Relaxed structures: In15GeN12As4

A second Ge atom was put on In sites at different distances from the first, in Ge-doped In4N3As. All runs used one cell of 32 atoms, in which the atoms and the lattice relaxed.

In15GeN12As4 (Fmm2), relaxed in r2SCAN:
{"group": "Fmm2", "cell": {"a": 14.849, "b": 14.877, "c": 10.414}, "sites": [["As", "8d", 0.1212, 0, 0.6335], ["As", "8d", 0.127, 0, 0.1275], ["Ge", "4a", 0, 0, 0.7808], ["In", "4a", 0, 0, 0.2917], ["In", "8b", 0.25, 0.25, 0.2381], ["In", "8c", 0, 0.2475, 0.7374], ["In", "8d", 0.2498, 0, 0.7955], ["In", "16e", 0.1241, 0.1386, 0.9852], ["In", "16e", 0.1246, 0.1419, 0.4877], ["N", "8c", 0, 0.119, 0.8634], ["N", "8c", 0, 0.139, 0.3747], ["N", "16e", 0.1241, 0.2485, 0.1229], ["N", "16e", 0.2497, 0.1365, 0.3759]]}

In15GeN12As4 (Fmm2), relaxed in PBEsol:
{"group": "Fmm2", "cell": {"a": 14.787, "b": 14.847, "c": 10.383}, "sites": [["As", "8d", 0.1219, 0, 0.6331], ["As", "8d", 0.1272, 0, 0.1271], ["Ge", "4a", 0, 0, 0.7808], ["In", "4a", 0, 0, 0.2921], ["In", "8b", 0.25, 0.25, 0.2378], ["In", "8c", 0, 0.2475, 0.7374], ["In", "8d", 0.25, 0, 0.7967], ["In", "16e", 0.124, 0.1388, 0.9852], ["In", "16e", 0.1246, 0.142, 0.4878], ["N", "8c", 0, 0.1197, 0.8635], ["N", "8c", 0, 0.139, 0.3746], ["N", "16e", 0.1241, 0.2484, 0.123], ["N", "16e", 0.2497, 0.1368, 0.3757]]}

In15GeN12As4 (Fmm2), relaxed in r2SCAN+D3(BJ):
{"group": "Fmm2", "cell": {"a": 14.799, "b": 14.826, "c": 10.369}, "sites": [["As", "8d", 0.1214, 0, 0.6334], ["As", "8d", 0.1271, 0, 0.1274], ["Ge", "4a", 0, 0, 0.7805], ["In", "4a", 0, 0, 0.292], ["In", "8b", 0.25, 0.25, 0.2379], ["In", "8c", 0, 0.2474, 0.7375], ["In", "8d", 0.2499, 0, 0.796], ["In", "16e", 0.1239, 0.1387, 0.9852], ["In", "16e", 0.1247, 0.1419, 0.4877], ["N", "8c", 0, 0.119, 0.8632], ["N", "8c", 0, 0.1391, 0.3747], ["N", "16e", 0.1241, 0.2485, 0.1231], ["N", "16e", 0.2498, 0.1366, 0.3759]]}

In7GeN6As2 (P1), close pair, relaxed in r2SCAN:
32
Lattice="-7.3099 -0.093 -5.146 7.2834 0.0606 -5.1081 -0.0924 -7.6092 -5.1514" pbc="T T T"
N -0.127 -6.037 -14.261
In -1.945 -6.013 -12.97
N 1.753 -7.57 -11.635
In 3.543 -7.559 -10.381
In -0.017 -7.488 -10.388
In -0.091 -3.776 -9.904
In 3.535 -3.774 -9.913
In -3.802 -3.832 -9.733
N -3.724 -5.969 -9.058
N -0.044 -5.756 -9.041
N 3.531 -5.813 -9.02
N -0.028 -1.797 -8.979
In -5.57 -6.011 -7.929
In -1.888 -6.049 -7.882
In 1.727 -5.91 -7.79
In -1.851 -1.731 -7.756
In 1.813 -1.716 -7.753
As -5.569 -3.714 -6.659
N -5.419 -0.216 -6.543
As -1.815 -3.941 -6.437
As 5.286 -3.76 -6.414
N -1.785 -0.051 -6.412
N 5.448 -0.04 -6.442
As 1.561 -3.835 -6.218
In -3.632 -0.109 -5.237
Ge -0.224 -4.113 -4.581
N -3.628 -1.835 -3.865
N 3.463 -1.626 -3.713
N 0.26 -1.286 -3.653
In -1.675 -1.758 -2.776
Ge 1.815 -1.501 -2.708
In 0.005 -0.132 -0.18

In7GeN6As2 (P1), close pair, relaxed in PBEsol:
32
Lattice="-7.2591 -0.0731 -5.1312 7.2417 0.0536 -5.1062 -0.0734 -7.5932 -5.1334" pbc="T T T"
N -0.093 -6.021 -14.221
In -1.908 -5.996 -12.947
N 1.765 -7.559 -11.602
In -0.003 -7.467 -10.366
In 3.543 -7.543 -10.353
In -0.077 -3.765 -9.885
In 3.528 -3.762 -9.896
In -3.757 -3.811 -9.704
N -3.672 -5.941 -9.035
N 3.524 -5.796 -9.007
N -0.03 -5.742 -9.021
N -0.019 -1.79 -8.97
In -5.507 -6.006 -7.901
In -1.856 -6.009 -7.842
In 1.735 -5.892 -7.769
In -1.834 -1.718 -7.744
In 1.809 -1.715 -7.74
As -5.522 -3.702 -6.66
N -5.388 -0.195 -6.534
As -1.749 -3.903 -6.391
As 5.26 -3.754 -6.43
N -1.774 -0.039 -6.407
N 5.419 -0.027 -6.433
As 1.552 -3.823 -6.206
In -3.606 -0.094 -5.23
Ge -0.18 -4.073 -4.486
N -3.607 -1.815 -3.86
N 3.451 -1.626 -3.718
N 0.246 -1.32 -3.683
In -1.68 -1.722 -2.761
Ge 1.801 -1.503 -2.715
In 0.008 -0.132 -0.174

In7GeN6As2 (P1), close pair, relaxed in r2SCAN+D3(BJ):
32
Lattice="-7.2748 -0.0954 -5.128 7.2495 0.0665 -5.0918 -0.096 -7.582 -5.1316" pbc="T T T"
N -0.132 -6.013 -14.213
In -1.939 -5.989 -12.923
N 1.746 -7.541 -11.595
In -0.018 -7.455 -10.355
In 3.526 -7.529 -10.345
In -0.095 -3.758 -9.866
In 3.515 -3.759 -9.885
In -3.788 -3.818 -9.685
N -3.708 -5.951 -9.027
N 3.511 -5.787 -8.991
N -0.043 -5.731 -9.011
N -0.024 -1.786 -8.949
In -5.549 -5.995 -7.903
In -1.879 -6.035 -7.855
In 1.718 -5.88 -7.756
In -1.84 -1.723 -7.73
In 1.809 -1.712 -7.724
As -5.551 -3.702 -6.642
N -5.389 -0.214 -6.518
As -1.807 -3.929 -6.424
As 5.25 -3.743 -6.389
N -1.775 -0.051 -6.39
N 5.424 -0.041 -6.424
As 1.543 -3.815 -6.185
In -3.614 -0.111 -5.218
Ge -0.239 -4.09 -4.547
N -3.611 -1.835 -3.855
N 3.45 -1.614 -3.7
N 0.26 -1.27 -3.642
In -1.663 -1.761 -2.773
Ge 1.808 -1.49 -2.699
In 0.007 -0.131 -0.182

In7GeN6As2 (P1), middle pair, relaxed in r2SCAN:
32
Lattice="-7.3854 0.0077 -5.1813 7.3802 0.0092 -5.1739 -0.0034 -7.421 -5.1655" pbc="T T T"
N -1.859 -7.397 -11.647
As -1.831 -3.693 -11.612
In -3.702 -3.689 -9.918
In 0.046 -3.7 -9.871
In 3.635 -3.69 -9.821
N 0.003 -5.779 -9.069
N -3.697 -5.706 -9.065
N 3.674 -5.744 -9.06
N 3.437 -1.655 -8.905
N 0.215 -1.611 -8.932
In -5.559 -5.785 -7.95
In -1.844 -5.806 -7.887
In 1.835 -5.811 -7.892
In 5.551 -5.775 -7.922
In -1.802 -1.598 -7.888
Ge 1.816 -1.563 -7.874
N 1.823 -0.126 -6.649
As -5.501 -3.732 -6.467
As 1.785 -3.592 -6.482
As -1.828 -3.689 -6.345
In 0.019 -7.37 -5.268
In -0.015 -0.06 -5.308
In -3.719 0.009 -5.277
In 3.696 -0.023 -5.309
Ge 0.008 -3.678 -4.869
N 0.022 -5.456 -4.028
N -0.019 -1.927 -4.001
N 3.721 -1.687 -3.876
In -1.883 -1.644 -2.736
In 1.835 -1.648 -2.746
N -1.822 -0.022 -1.304
N 1.836 -0.008 -1.313

In7GeN6As2 (P1), middle pair, relaxed in PBEsol:
32
Lattice="-7.3513 0.0078 -5.1663 7.3458 0.0097 -5.1586 -0.0036 -7.4094 -5.15" pbc="T T T"
N -1.851 -7.387 -11.615
As -1.823 -3.69 -11.578
In -3.686 -3.683 -9.878
In 0.051 -3.693 -9.837
In 3.617 -3.682 -9.774
N 0.001 -5.771 -9.045
N -3.681 -5.7 -9.04
N 3.658 -5.739 -9.035
N 0.206 -1.605 -8.912
N 3.431 -1.643 -8.885
In -5.536 -5.779 -7.924
In -1.836 -5.795 -7.862
In 1.825 -5.803 -7.869
In 5.526 -5.768 -7.898
In -1.794 -1.6 -7.864
Ge 1.808 -1.556 -7.852
N 1.814 -0.12 -6.619
As -5.467 -3.724 -6.453
As 1.785 -3.587 -6.471
As -1.832 -3.685 -6.328
In 0.018 -7.359 -5.253
In -0.016 -0.059 -5.293
In -3.701 0.009 -5.266
In 3.679 -0.022 -5.296
Ge 0.008 -3.673 -4.851
N 0.019 -5.462 -4.014
N -0.021 -1.912 -3.989
N 3.704 -1.681 -3.868
In -1.872 -1.645 -2.727
In 1.824 -1.643 -2.74
N -1.813 -0.023 -1.303
N 1.828 -0.009 -1.311

In7GeN6As2 (P1), middle pair, relaxed in r2SCAN+D3(BJ):
32
Lattice="-7.359 0.008 -5.1594 7.3535 0.0087 -5.1515 -0.0031 -7.3944 -5.1436" pbc="T T T"
N -1.851 -7.372 -11.595
As -1.823 -3.68 -11.566
In -3.688 -3.676 -9.873
In 0.045 -3.685 -9.826
In 3.623 -3.676 -9.774
N 0.003 -5.758 -9.03
N -3.684 -5.688 -9.027
N 3.661 -5.725 -9.021
N 0.214 -1.605 -8.894
N 3.426 -1.648 -8.867
In -5.54 -5.765 -7.916
In -1.838 -5.784 -7.853
In 1.829 -5.791 -7.857
In 5.534 -5.757 -7.891
In -1.795 -1.592 -7.858
Ge 1.81 -1.558 -7.84
N 1.816 -0.125 -6.616
As 1.78 -3.579 -6.456
As -5.481 -3.718 -6.439
As -1.823 -3.674 -6.319
In -0.014 -0.06 -5.284
In -3.704 0.006 -5.256
In 3.68 -0.023 -5.289
In 0.017 -7.345 -5.244
Ge 0.009 -3.665 -4.85
N 0.022 -5.437 -4.013
N -0.018 -1.919 -3.986
N 3.706 -1.68 -3.86
In -1.875 -1.636 -2.728
In 1.826 -1.642 -2.734
N -1.816 -0.022 -1.297
N 1.829 -0.01 -1.304

In7GeN6As2 (Pmm2), far pair, relaxed in r2SCAN:
{"group": "Pmm2", "cell": {"a": 7.397, "b": 7.412, "c": 5.194}, "sites": [["As", "2f", 0.2439, 0.5, 0.7693], ["Ge", "1b", 0, 0.5, 0.0665], ["In", "1a", 0, 0, 0.9787], ["In", "1c", 0.5, 0, 0.9767], ["In", "1d", 0.5, 0.5, 0.0944], ["In", "4i", 0.2467, 0.2209, 0.472], ["N", "2e", 0.2469, 0, 0.744], ["N", "2g", 0, 0.2586, 0.2296], ["N", "2h", 0.5, 0.2275, 0.255]]}

In7GeN6As2 (Pmm2), far pair, relaxed in PBEsol:
{"group": "Pmm2", "cell": {"a": 7.367, "b": 7.4, "c": 5.177}, "sites": [["As", "2f", 0.245, 0.5, 0.7682], ["Ge", "1b", 0, 0.5, 0.0674], ["In", "1a", 0, 0, 0.9785], ["In", "1c", 0.5, 0, 0.976], ["In", "1d", 0.5, 0.5, 0.0969], ["In", "4i", 0.2466, 0.2207, 0.4721], ["N", "2e", 0.247, 0, 0.7442], ["N", "2g", 0, 0.2565, 0.2295], ["N", "2h", 0.5, 0.2268, 0.2545]]}

In7GeN6As2 (Pmm2), far pair, relaxed in r2SCAN+D3(BJ):
{"group": "Pmm2", "cell": {"a": 7.372, "b": 7.385, "c": 5.171}, "sites": [["As", "2f", 0.2442, 0.5, 0.769], ["Ge", "1b", 0, 0.5, 0.066], ["In", "1a", 0, 0, 0.9795], ["In", "1c", 0.5, 0, 0.9762], ["In", "1d", 0.5, 0.5, 0.0954], ["In", "4i", 0.2465, 0.2208, 0.4718], ["N", "2e", 0.2467, 0, 0.7447], ["N", "2g", 0, 0.2587, 0.2292], ["N", "2h", 0.5, 0.2272, 0.255]]}
